Relaxed structures: Ta3VSe10

Hydrostatic pressure was applied to Ta3VSe10. The atoms and the lattice relaxed at each pressure.

Ta3VSe10 (Amm2), at 0.5 GPa, relaxed in r2SCAN (VASP):
{"group": "Amm2", "cell": {"a": 8.632, "b": 8.674, "c": 11.803}, "sites": [["Se", "2a", 0, 0, 0.0045], ["Se", "2b", 0.5, 0, 0.4917], ["Se", "4c", 0.2053, 0, 0.6536], ["Se", "4c", 0.2961, 0, 0.1734], ["Se", "4d", 0, 0.2114, 0.3422], ["Se", "4e", 0.5, 0.2089, 0.8337], ["Ta", "2a", 0, 0, 0.2109], ["Ta", "2a", 0, 0, 0.7884], ["Ta", "2b", 0.5, 0, 0.7042], ["V", "2b", 0.5, 0, 0.2946]]}

Ta3VSe10 (Amm2), at 0.5 GPa, relaxed in PBEsol (VASP):
{"group": "Amm2", "cell": {"a": 8.548, "b": 8.57, "c": 11.731}, "sites": [["Se", "2a", 0, 0, 0.0039], ["Se", "2b", 0.5, 0, 0.492], ["Se", "4c", 0.2068, 0, 0.6505], ["Se", "4c", 0.2946, 0, 0.1724], ["Se", "4d", 0, 0.2127, 0.345], ["Se", "4e", 0.5, 0.2114, 0.8354], ["Ta", "2a", 0, 0, 0.2114], ["Ta", "2a", 0, 0, 0.7871], ["Ta", "2b", 0.5, 0, 0.7047], ["V", "2b", 0.5, 0, 0.2943]]}

Ta3VSe10 (Amm2), at 1 GPa, relaxed in r2SCAN (VASP):
{"group": "Amm2", "cell": {"a": 8.584, "b": 8.625, "c": 11.753}, "sites": [["Se", "2a", 0, 0, 0.0048], ["Se", "2b", 0.5, 0, 0.4916], ["Se", "4c", 0.2052, 0, 0.6521], ["Se", "4c", 0.296, 0, 0.1712], ["Se", "4d", 0, 0.2113, 0.3445], ["Se", "4e", 0.5, 0.2093, 0.8349], ["Ta", "2a", 0, 0, 0.2119], ["Ta", "2a", 0, 0, 0.7883], ["Ta", "2b", 0.5, 0, 0.7044], ["V", "2b", 0.5, 0, 0.2937]]}

Ta3VSe10 (Amm2), at 1 GPa, relaxed in PBEsol (VASP):
{"group": "Amm2", "cell": {"a": 8.491, "b": 8.516, "c": 11.668}, "sites": [["Se", "2a", 0, 0, 0.0045], ["Se", "2b", 0.5, 0, 0.4916], ["Se", "4c", 0.2064, 0, 0.6487], ["Se", "4c", 0.2945, 0, 0.1691], ["Se", "4d", 0, 0.2126, 0.3484], ["Se", "4e", 0.5, 0.2117, 0.8369], ["Ta", "2a", 0, 0, 0.2134], ["Ta", "2a", 0, 0, 0.7871], ["Ta", "2b", 0.5, 0, 0.7048], ["V", "2b", 0.5, 0, 0.2927]]}

Ta3VSe10 (Amm2), at 1.5 GPa, relaxed in r2SCAN (VASP):
{"group": "Amm2", "cell": {"a": 8.538, "b": 8.579, "c": 11.708}, "sites": [["Se", "2a", 0, 0, 0.005], ["Se", "2b", 0.5, 0, 0.4915], ["Se", "4c", 0.205, 0, 0.6506], ["Se", "4c", 0.296, 0, 0.1692], ["Se", "4d", 0, 0.2112, 0.3466], ["Se", "4e", 0.5, 0.2096, 0.8361], ["Ta", "2a", 0, 0, 0.2129], ["Ta", "2a", 0, 0, 0.7881], ["Ta", "2b", 0.5, 0, 0.7046], ["V", "2b", 0.5, 0, 0.293]]}

Ta3VSe10 (Amm2), at 1.5 GPa, relaxed in PBEsol (VASP):
{"group": "Amm2", "cell": {"a": 8.436, "b": 8.461, "c": 11.618}, "sites": [["Se", "2a", 0, 0, 0.0049], ["Se", "2b", 0.5, 0, 0.4913], ["Se", "4c", 0.2061, 0, 0.6468], ["Se", "4c", 0.2943, 0, 0.1663], ["Se", "4d", 0, 0.2125, 0.3513], ["Se", "4e", 0.5, 0.212, 0.8383], ["Ta", "2a", 0, 0, 0.2149], ["Ta", "2a", 0, 0, 0.7869], ["Ta", "2b", 0.5, 0, 0.705], ["V", "2b", 0.5, 0, 0.2914]]}
